Relaxed structures: Pt2Ag

The Pt and Ag atoms of Pt2Ag were arranged in different patterns on the sites that they share. All patterns used one cell of 6 atoms, and the atoms and the lattice relaxed.

Pt2Ag (I4/mmm), relaxed in r2SCAN (VASP):
{"group": "I4/mmm", "cell": {"a": 2.763, "c": 12.498}, "sites": [["Ag", "2a", 0, 0, 0], ["Pt", "4e", 0, 0, 0.3296]]}

Pt2Ag (Cmmm), relaxed in r2SCAN (VASP):
{"group": "Cmmm", "cell": {"a": 3.965, "b": 11.847, "c": 4.044}, "sites": [["Ag", "4i", 0, 0.3321, 0], ["Pt", "2a", 0, 0, 0], ["Pt", "2c", 0, 0.5, 0.5], ["Pt", "4j", 0, 0.1643, 0.5]]}

Pt2Ag (Cmmm), relaxed in PBEsol (VASP) (doubtful: it relaxed to a cell whose proportions differ from the given one's by over 8%):
{"group": "Cmmm", "cell": {"a": 3.94, "b": 11.752, "c": 3.994}, "sites": [["Ag", "4i", 0, 0.1678, 0], ["Pt", "2b", 0, 0.5, 0], ["Pt", "2d", 0, 0, 0.5], ["Pt", "4j", 0, 0.3356, 0.5]]}

Pt2Ag (Cmcm), relaxed in r2SCAN (VASP):
{"group": "Cmcm", "cell": {"a": 4.082, "b": 11.988, "c": 3.883}, "sites": [["Ag", "4c", 0, 0.0835, 0.75], ["Pt", "4c", 0, 0.2529, 0.25], ["Pt", "4c", 0, 0.4174, 0.75]]}

Pt2Ag (Cmcm), relaxed in PBEsol (VASP) (doubtful: it relaxed to a cell whose proportions differ from the given one's by over 8%):
{"group": "Cmcm", "cell": {"a": 4.03, "b": 11.831, "c": 3.879}, "sites": [["Ag", "4c", 0, 0.0832, 0.75], ["Pt", "4c", 0, 0.2522, 0.25], ["Pt", "4c", 0, 0.4169, 0.75]]}
